Relaxed structures: InSb3Se3Te3

One point defect at a time was put into InSb3Se3Te3: Se-on-Sb antisite (site 3 of 3); Te vacancy (next to 2 In and 1 Sb). The perfect cell has 30 atoms. Its lattice was held, and the atoms relaxed.

InSb3Se3Te3 (P1), relaxed in PBE+D3(BJ) (VASP):
30
Lattice="7.1505 -4.1582 0.0882 -2.2622 4.1582 9.5668 -7.1505 -8.3163 -0.0882" pbc="T T T"
Sb -4.862 -8.316 1.831
Sb -1.122 -10.394 1.881
Sb 2.289 -8.316 1.919
Sb -1.122 -6.236 1.881
Sb 2.289 -4.158 1.919
Sb -1.122 -2.078 1.881
Se -5.971 -6.239 3.394
Se 1.18 -6.239 3.482
Se 1.18 -2.08 3.482
Te -2.376 -8.316 3.562
Te -2.376 -4.158 3.562
Te 4.775 -4.158 3.65
Te -7.044 -4.152 6.009
Se -3.438 -6.236 6.116
Te 0.106 -4.152 6.097
Se -3.438 -2.078 6.116
Te 0.106 0.006 6.097
Se 3.712 -2.078 6.205
Sb -4.581 -4.156 7.58
Sb -4.581 0.002 7.58
In -1.171 -6.234 7.722
In -1.171 -2.076 7.722
Sb 2.569 0.002 7.668
In -1.171 2.082 7.722
Se -9.332 -4.169 9.394
Se -2.182 -4.169 9.482
Te -5.854 -2.081 9.515
Se -2.182 -0.011 9.482
Te 1.296 -2.081 9.603
Te 1.296 2.077 9.603

InSb3Se3Te3 (P1), relaxed in PBE+D3 (CP2K):
30
Lattice="7.2388 -4.2035 0.0934 -2.2847 4.2035 9.6873 -7.2388 -8.407 -0.0934" pbc="T T T"
Sb -4.93 -8.407 1.818
Sb -1.142 -10.506 1.905
Sb 2.309 -8.407 1.912
Sb -1.142 -6.303 1.905
Sb 2.309 -4.204 1.912
Sb -1.142 -2.099 1.905
Se -6.058 -6.307 3.375
Se 1.181 -6.307 3.469
Se 1.181 -2.103 3.469
Te -2.41 -8.407 3.575
Te -2.41 -4.203 3.575
Te 4.829 -4.203 3.668
Te -7.121 -4.197 6.114
Se -3.459 -6.305 6.247
Te 0.118 -4.197 6.207
Se -3.459 -2.101 6.247
Te 0.118 0.007 6.207
Se 3.78 -2.101 6.34
Sb -4.636 -4.201 7.682
Sb -4.636 0.003 7.682
In -1.167 -6.301 7.837
In -1.167 -2.097 7.837
Sb 2.603 0.003 7.775
In -1.167 2.106 7.837
Se -9.438 -4.216 9.518
Se -2.199 -4.216 9.612
Te -5.922 -2.105 9.633
Se -2.199 -0.013 9.612
Te 1.317 -2.105 9.726
Te 1.317 2.099 9.726

A neutral Se-on-Sb antisite (site 3 of 3) in InSb3Se3Te3 (P1), 30-atom cell, relaxed in PBE+D3(BJ) (VASP):
30
Lattice="7.1505 -4.1582 0.0882 -2.2622 4.1582 9.5668 -7.1505 -8.3163 -0.0882" pbc="T T T"
Sb -1.113 -10.384 1.838
Sb -4.896 -8.339 1.801
Sb -1.091 -2.102 1.786
Sb 2.193 -8.24 1.949
Sb 2.289 -4.25 1.988
Se -1.487 -6.249 2.101
Se -5.979 -6.213 3.372
Te -2.407 -4.234 3.538
Se 1.204 -2.099 3.457
Te -2.397 -8.29 3.61
Se 1.416 -6.257 3.631
Te 4.816 -4.175 3.615
Te -7.036 -4.144 6.038
Te 0.145 -4.126 6.019
Te 0.155 0.009 6.05
Se -3.412 -6.226 6.14
Se -3.37 -2.117 6.094
Se 3.756 -2.024 6.128
Sb -4.554 -0.016 7.545
Sb -4.589 -4.15 7.64
Sb 2.584 0.012 7.641
In -1.152 -6.141 7.712
In -1.146 -2.073 7.705
In -1.172 2.029 7.709
Te -5.95 -2.043 9.445
Se -2.181 0.002 9.439
Se -9.342 -4.192 9.465
Se -2.203 -4.123 9.531
Te 1.322 -2.104 9.567
Te 1.304 2.069 9.606

A neutral Se-on-Sb antisite (site 3 of 3) in InSb3Se3Te3 (P1), 30-atom cell, relaxed in PBE+D3 (CP2K):
30
Lattice="7.2388 -4.2035 0.0934 -2.2847 4.2035 9.6873 -7.2388 -8.407 -0.0934" pbc="T T T"
Se 0.027 -0.066 0.047
Sb -4.978 -8.426 1.777
Sb -1.1 -2.123 1.79
Sb -1.144 -10.498 1.859
Sb 2.227 -8.337 1.916
Sb 2.319 -4.302 1.96
Se -1.501 -6.332 2.309
Se -6.097 -6.274 3.335
Se 1.19 -2.125 3.419
Se 1.467 -6.333 3.597
Te -2.49 -4.285 3.601
Te 4.858 -4.22 3.619
Te -2.482 -8.414 3.671
Te 0.171 -4.151 6.082
Te 0.185 0.016 6.135
Te -7.127 -4.173 6.16
Se -3.4 -2.128 6.228
Se -3.411 -6.302 6.291
Se 3.822 -2.061 6.285
Sb -4.602 -0.019 7.644
In -1.084 -6.141 7.8
Sb -4.638 -4.192 7.755
In -1.126 -2.085 7.787
Sb 2.627 0.017 7.75
In -1.148 2.034 7.806
Se -2.202 0.018 9.533
Se -2.208 -4.186 9.617
Te -6.002 -2.08 9.568
Te 1.323 -2.127 9.676
Te 1.303 2.104 9.712

A neutral Te vacancy (next to 2 In and 1 Sb) in InSb3Se3Te3 (P1), 30-atom cell, relaxed in PBE+D3(BJ) (VASP):
29
Lattice="7.1505 -4.1582 0.0882 -2.2622 4.1582 9.5668 -7.1505 -8.3163 -0.0882" pbc="T T T"
Te -3.63 -6.189 -0.026
Se 0.075 -4.181 0.017
Te 3.512 -6.182 0.087
Sb -1.249 -10.424 1.755
Sb -4.844 -8.269 1.916
Sb -1.134 -6.174 1.876
Sb 2.25 -8.321 1.984
Sb 2.243 -4.149 1.964
Sb -1.122 -2.042 1.967
Se -6.086 -6.245 3.392
Se 1.131 -6.176 3.518
Se 1.126 -2 3.535
Te -2.433 -8.301 3.568
Te -2.411 -4.119 3.61
Te 4.802 -4.114 3.696
Te -7.042 -4.174 5.973
Te 0.115 -3.994 6.139
Se -3.424 -6.198 6.162
Se 3.779 -2.064 6.248
Se -3.364 -1.961 6.188
In -0.617 1.2 6.752
Sb -4.629 -4.173 7.612
Sb -4.527 0.085 7.606
In -1.101 -6.224 7.68
Sb 2.758 -0.001 7.792
In -1.262 -2.138 7.958
Se -2.323 -8.232 9.406
Se -2.237 -4.174 9.537
Te 1.171 2.108 9.54

A neutral Te vacancy (next to 2 In and 1 Sb) in InSb3Se3Te3 (P1), 30-atom cell, relaxed in PBE+D3 (CP2K):
29
Lattice="7.2388 -4.2035 0.0934 -2.2847 4.2035 9.6873 -7.2388 -8.407 -0.0934" pbc="T T T"
Se 0.009 -8.443 0.023
Te -3.673 -6.253 -0.023
Se 0.05 -4.262 0.039
Te 3.538 -6.236 0.07
Sb -1.266 -10.548 1.804
Sb -4.878 -8.363 1.924
Sb -1.152 -6.246 1.914
Sb 2.231 -4.191 1.928
Sb 2.278 -8.417 1.992
Sb -1.158 -2.072 1.994
Se -6.136 -6.295 3.39
Se 1.139 -6.227 3.508
Se 1.111 -2.031 3.517
Te -2.468 -8.402 3.604
Te -2.449 -4.163 3.631
Te 4.816 -4.178 3.696
Te -7.058 -4.142 6.031
Se -3.429 -6.264 6.299
Te 0.107 -4.032 6.263
Se 3.747 -2.058 6.32
Se -3.36 -1.965 6.336
In -0.591 1.228 6.717
Sb -4.68 -4.227 7.722
Sb -4.594 0.099 7.691
In -1.079 -6.307 7.795
Sb 2.854 -0.013 7.928
In -1.299 -2.236 8.141
Se -2.322 -8.317 9.544
Te 1.228 2.153 9.695
